Relaxed structures: InGaSb2

In InGaSb2, every Ga atom was replaced by B, Al or Au. Each began in the structure of InGaSb2, and the atoms and the lattice relaxed within its symmetry.

InAuSb2 (P-4m2), held on the lattice of InGaSb2, relaxed in PBE:
{"group": "P-4m2", "cell": {"a": 4.54, "c": 6.443}, "sites": [["Au", "1a", 0, 0, 0], ["In", "1c", 0.5, 0.5, 0.5], ["Sb", "2g", 0, 0.5, 0.2275]]}
